Hf2TiZn (Fm-3m)

Hf2TiZn was derived from Zr2TiAl (Fm-3m) by replacing Zr by Hf, then replacing Al by Zn.

The geometry is from PBEsol (our DFT code, 420 eV cutoff) under symmetry constraints. Single-point runs followed with MS-B86bl (VASP). Values from the hybrid HSE06 (our DFT code) and the machine-learned potential PET-OMat-S follow a separate relaxation.

Computing times, on virtual CPUs of a shared Intel Xeon server
Method | k-points | One run
PBEsol (our DFT code) | 10×10×10 | 39 s on 1 CPU
MS-B86bl (VASP) | 10×10×10 | not given
r2SCAN (GPAW) | 10×10×10 | not given
HSE06 (our DFT code) | 8×8×8 | 44 s on 8 CPUs
HSE12 (our DFT code) | 8×8×8 | 41 s on 8 CPUs
PET-OMat-S | n/a | under 1 s on 1 CPU
PBEsol+DMFT (w2dynamics) | 16×16×16 | not given
One run is the wall time to compute the 4-atom cell from scratch, at fixed geometry with those k-points, plus any analysis of its bands, orbitals and charges, which differs between methods. DMFT's k-points and times are for primitive cells, which can have fewer atoms, and one run covers its bands and all the iterations of its loop.

The Fermi velocity is from interpolated bands, which at times puts it 10 to 20% too low. HSE06 tends to make a metal's bands too wide and its moments too large, so a GGA is often nearer to measurement. MS-B86bl is a meta-GGA “made simple”, meant for molecules on metals. The density of states is a broadened average over interpolated bands, and can be 20% or more from the value at the Fermi level itself. The spins were started parallel, and another order may lie lower.

The crystal is cubic (Fm-3m). Its primitive cell in extended XYZ format, in Å:
4
Lattice="0 3.3019 3.3019 3.3019 0 3.3019 3.3019 3.3019 0" pbc="T T T"
Zn 3.302 3.302 3.302
Ti 0 0 0
Hf 1.651 1.651 1.651
Hf 4.953 4.953 4.953

At 0 K, PBEsol finds almost no stiffness against one strain. In PBEsol it is unstable against its elements.

Property | Method and value
Formation energy (eV/atom) | PBEsol gives 0.037, PET-OMat-S gives 0.038
Spin moment per atom (μB) | PBEsol gives 0.15, HSE06 gives 0.87, MS-B86bl gives 0.00
Volume per atom (Å³) | PBEsol gives 18.00, PET-OMat-S gives 18.86
Bulk modulus (GPa) | PET-OMat-S gives 95
Density of states at E_F (states/eV per atom) | PBEsol gives 1.34, HSE06 gives 0.38, MS-B86bl gives 1.36
Highest phonon at Γ (cm⁻¹) | PBEsol gives 183, PET-OMat-S gives 182
Mean Fermi velocity (10⁵ m/s) | PBEsol gives 2.3, MS-B86bl gives 2.4

It has no band gap in PBEsol, and the states at the Fermi level are mainly Ti d and Hf d. It has none in HSE06 or HSE12 either. Dynamical mean-field theory (PBEsol+DMFT in w2dynamics; U = 3.7 eV and J = 0.57 eV on Ti d) describes the paramagnet at 600 K. Such results depend on U and J. The paramagnet is a metal whose quasiparticles are damped, so its mass enhancement is rough. It has a mass enhancement of 1.6 and unscreened d moments of up to 0.9 μB.